Relaxed structures: Hf2ZrSe4Te2

In Hf2ZrSe4Te2, every Zr atom was replaced by Ti, Sn or Pt. Each began in the structure of Hf2ZrSe4Te2, and the atoms and the lattice relaxed within its symmetry.

Hf2TiSe4Te2 (P3m1), relaxed in r2SCAN+D3(BJ) (VASP):
{"group": "P3m1", "cell": {"a": 3.742, "c": 18.999}, "sites": [["Hf", "1a", 0, 0, 0.3373], ["Hf", "1a", 0, 0, 0.9898], ["Se", "1b", "1/3", "2/3", 0.5969], ["Se", "1b", "1/3", "2/3", 0.9083], ["Se", "1c", "2/3", "1/3", 0.072], ["Se", "1c", "2/3", "1/3", 0.7484], ["Te", "1b", "1/3", "2/3", 0.2401], ["Te", "1c", "2/3", "1/3", 0.4342], ["Ti", "1a", 0, 0, 0.6729]]}

Hf2TiSe4Te2 (P3m1), relaxed in rev-vdW-DF2 (VASP):
{"group": "P3m1", "cell": {"a": 3.725, "c": 18.832}, "sites": [["Hf", "1a", 0, 0, 0.3373], ["Hf", "1a", 0, 0, 0.9901], ["Se", "1b", "1/3", "2/3", 0.5946], ["Se", "1b", "1/3", "2/3", 0.9061], ["Se", "1c", "2/3", "1/3", 0.0747], ["Se", "1c", "2/3", "1/3", 0.7501], ["Te", "1b", "1/3", "2/3", 0.2377], ["Te", "1c", "2/3", "1/3", 0.4368], ["Ti", "1a", 0, 0, 0.6727]]}

Hf2SnSe4Te2 (P3m1), relaxed in rev-vdW-DF2 (VASP):
{"group": "P3m1", "cell": {"a": 3.829, "c": 19.093}, "sites": [["Hf", "1a", 0, 0, 0.3335], ["Hf", "1a", 0, 0, 0.9943], ["Se", "1b", "1/3", "2/3", 0.5875], ["Se", "1b", "1/3", "2/3", 0.9138], ["Se", "1c", "2/3", "1/3", 0.0753], ["Se", "1c", "2/3", "1/3", 0.7566], ["Sn", "1a", 0, 0, 0.6723], ["Te", "1b", "1/3", "2/3", 0.2375], ["Te", "1c", "2/3", "1/3", 0.4292]]}

Hf2PtSe4Te2 (P3m1), relaxed in rev-vdW-DF2 (VASP):
{"group": "P3m1", "cell": {"a": 3.786, "c": 18.177}, "sites": [["Hf", "1a", 0, 0, 0.3427], ["Hf", "1a", 0, 0, 0.9852], ["Pt", "1a", 0, 0, 0.672], ["Se", "1b", "1/3", "2/3", 0.6013], ["Se", "1b", "1/3", "2/3", 0.8991], ["Se", "1c", "2/3", "1/3", 0.0712], ["Se", "1c", "2/3", "1/3", 0.743], ["Te", "1b", "1/3", "2/3", 0.241], ["Te", "1c", "2/3", "1/3", 0.4445]]}

Hf2TiSe4Te2 (P3m1), held on the lattice of Hf2ZrSe4Te2, relaxed in r2SCAN+D3(BJ) (VASP):
{"group": "P3m1", "cell": {"a": 3.815, "c": 19.205}, "sites": [["Hf", "1a", 0, 0, 0.3379], ["Hf", "1a", 0, 0, 0.9896], ["Se", "1b", "1/3", "2/3", 0.5988], ["Se", "1b", "1/3", "2/3", 0.9105], ["Se", "1c", "2/3", "1/3", 0.0695], ["Se", "1c", "2/3", "1/3", 0.7458], ["Te", "1b", "1/3", "2/3", 0.243], ["Te", "1c", "2/3", "1/3", 0.4324], ["Ti", "1a", 0, 0, 0.6726]]}

Hf2TiSe4Te2 (P3m1), held on the lattice of Hf2ZrSe4Te2, relaxed in rev-vdW-DF2 (VASP):
{"group": "P3m1", "cell": {"a": 3.794, "c": 19.101}, "sites": [["Hf", "1a", 0, 0, 0.3378], ["Hf", "1a", 0, 0, 0.9901], ["Se", "1b", "1/3", "2/3", 0.5964], ["Se", "1b", "1/3", "2/3", 0.9087], ["Se", "1c", "2/3", "1/3", 0.0722], ["Se", "1c", "2/3", "1/3", 0.7472], ["Te", "1b", "1/3", "2/3", 0.2408], ["Te", "1c", "2/3", "1/3", 0.4345], ["Ti", "1a", 0, 0, 0.6722]]}
